Relaxed structures: KCl

In KCl, a fraction x of the Cl atoms was replaced by Br. Every composition used one cell of 8 atoms with 4 of these sites, and the atoms and the lattice relaxed.

KCl (Pm-3m), relaxed in PBEsol (Quantum ESPRESSO):
{"group": "Pm-3m", "cell": {"a": 3.726}, "sites": [["Cl", "1b", 0.5, 0.5, 0.5], ["K", "1a", 0, 0, 0]]}

KCl (Pm-3m), relaxed in r2SCAN+D4 (VASP):
{"group": "Pm-3m", "cell": {"a": 3.752}, "sites": [["Cl", "1b", 0.5, 0.5, 0.5], ["K", "1a", 0, 0, 0]]}

K4BrCl3 (Im-3m), relaxed in PBE (GPAW):
{"group": "Im-3m", "cell": {"a": 7.775}, "sites": [["Br", "2a", 0, 0, 0], ["Cl", "6b", 0, 0, 0.5], ["K", "8c", 0.25, 0.25, 0.25]]}

K4BrCl3 (Im-3m), relaxed in r2SCAN+D4 (VASP):
{"group": "Im-3m", "cell": {"a": 7.617}, "sites": [["Br", "2a", 0, 0, 0], ["Cl", "6b", 0, 0, 0.5], ["K", "8c", 0.25, 0.25, 0.25]]}

K2BrCl (P4/mmm), relaxed in PBEsol (Quantum ESPRESSO):
{"group": "P4/mmm", "cell": {"a": 5.415, "c": 3.835}, "sites": [["Br", "1b", 0, 0, 0.5], ["Cl", "1d", 0.5, 0.5, 0.5], ["K", "2f", 0, 0.5, 0]]}

K2BrCl (P4/mmm), relaxed in PBE (GPAW):
{"group": "P4/mmm", "cell": {"a": 5.571, "c": 3.944}, "sites": [["Br", "1b", 0, 0, 0.5], ["Cl", "1d", 0.5, 0.5, 0.5], ["K", "2f", 0, 0.5, 0]]}

K2BrCl (P4/mmm), relaxed in r2SCAN+D4 (VASP):
{"group": "P4/mmm", "cell": {"a": 5.457, "c": 3.866}, "sites": [["Br", "1b", 0, 0, 0.5], ["Cl", "1d", 0.5, 0.5, 0.5], ["K", "2f", 0, 0.5, 0]]}

K4Br3Cl (Im-3m), relaxed in PBEsol (Quantum ESPRESSO):
{"group": "Im-3m", "cell": {"a": 7.756}, "sites": [["Br", "6b", 0, 0, 0.5], ["Cl", "2a", 0, 0, 0], ["K", "8c", 0.25, 0.25, 0.25]]}

K4Br3Cl (Im-3m), relaxed in PBE (GPAW):
{"group": "Im-3m", "cell": {"a": 7.981}, "sites": [["Br", "6b", 0, 0, 0.5], ["Cl", "2a", 0, 0, 0], ["K", "8c", 0.25, 0.25, 0.25]]}
